Relaxed structures: Sb

One point defect at a time was put into pure Sb: Sb vacancy; H interstitial; C interstitial. The perfect cell has 32 atoms. Its lattice was held, and the atoms relaxed.

A neutral C interstitial in Sb (R-3m), 32-atom cell, relaxed in PBEsol (VASP):
33
Lattice="8.6539 4.9964 3.6849 8.6539 -4.9964 -3.6849 0 9.9927 -3.6849" pbc="T T T"
Sb 8.883 2.74 -6.316
Sb 10.732 5.943 -6.316
C 9.608 4.456 -5.035
Sb 10.941 1.093 -4.458
Sb 6.59 1.222 -4.455
Sb 13.188 4.985 -4.458
Sb 2.282 8.686 -4.528
Sb 10.9 8.688 -4.455
Sb 4.266 4.934 -4.43
Sb 6.523 8.845 -4.43
Sb 8.728 -2.62 -4.336
Sb 15.297 8.757 -4.336
Sb 7.9 5.443 -4.243
Sb 10.791 3.774 -3.248
Sb 8.746 -0.074 -2.871
Sb 4.391 7.469 -2.907
Sb 13.101 7.468 -2.871
Sb 6.236 3.569 -2.71
Sb 8.69 7.821 -2.71
Sb 8.701 2.511 -0.853
Sb 12.85 2.585 -0.919
Sb 10.839 6.215 -0.853
Sb 6.562 6.215 -0.753
Sb 4.267 2.433 -0.673
Sb 8.69 10.094 -0.673
Sb 10.832 1.244 0.725
Sb 15.022 1.331 0.704
Sb 13.002 5.003 0.725
Sb 6.535 1.33 0.769
Sb 4.441 4.939 0.839
Sb 8.732 4.962 0.753
Sb 6.606 8.69 0.839
Sb 10.779 8.682 0.769
